Tetragonal Sr2Pt4Zn3Al from first principles

The starting structure is a calculated one from the Alexandria database (agm004518475).

Method
The geometry is from r2SCAN (our DFT code, 500 eV cutoff) under symmetry constraints. Values from PBEsol (our DFT code), the machine-learned potential PET-OMat-S and revTPSS (VASP) follow a separate relaxation.

Computing times, on virtual CPUs of a shared AMD EPYC server
Method | k-points | One run
r2SCAN (our DFT code) | 7×7×3 | 70 s on 1 CPU
r2SCAN (VASP) | 7×7×3 | not given
PBEsol (our DFT code) | 7×7×3 | 39 s on 1 CPU
revTPSS (VASP) | 7×7×3 | not given
HSE06 (our DFT code) | 7×7×3 | 88 s on 6 CPUs
PET-OMat-S | n/a | under 1 s on 1 CPU
One run is the wall time to compute the 10-atom cell from scratch, at fixed geometry with those k-points, plus any analysis of its bands, orbitals and charges, which differs between methods.

The density of states is a broadened average over interpolated bands, and can be 20% or more from the value at the Fermi level itself.

Structure
The crystal is tetragonal (P-4m2). Its primitive cell in extended XYZ format, in Å:
10
Lattice="4.2634 0 0 0 4.2634 0 0 0 10.6625" pbc="T T T"
Al 0 0 5.331
Zn 2.132 2.132 5.331
Zn 0 2.132 9.266
Zn 2.132 0 1.397
Sr 0 2.132 2.567
Sr 2.132 0 8.096
Pt 0 0 0
Pt 2.132 2.132 0
Pt 0 2.132 6.708
Pt 2.132 0 3.954

Properties
Formation energy (eV/atom): r2SCAN gives −0.832, PBEsol gives −0.719, PET-OMat-S gives −0.758, revTPSS gives −0.647
Bulk modulus (GPa): PBEsol gives 105, PET-OMat-S gives 88
Density of states within 0.4 eV of E_F (states/eV per atom): r2SCAN gives 0.32, PBEsol gives 0.34, revTPSS gives 0.33
Shear modulus (GPa): PBEsol gives 30, PET-OMat-S gives 26

Stability
At 0 K, PBEsol finds no imaginary vibration at the zone centre.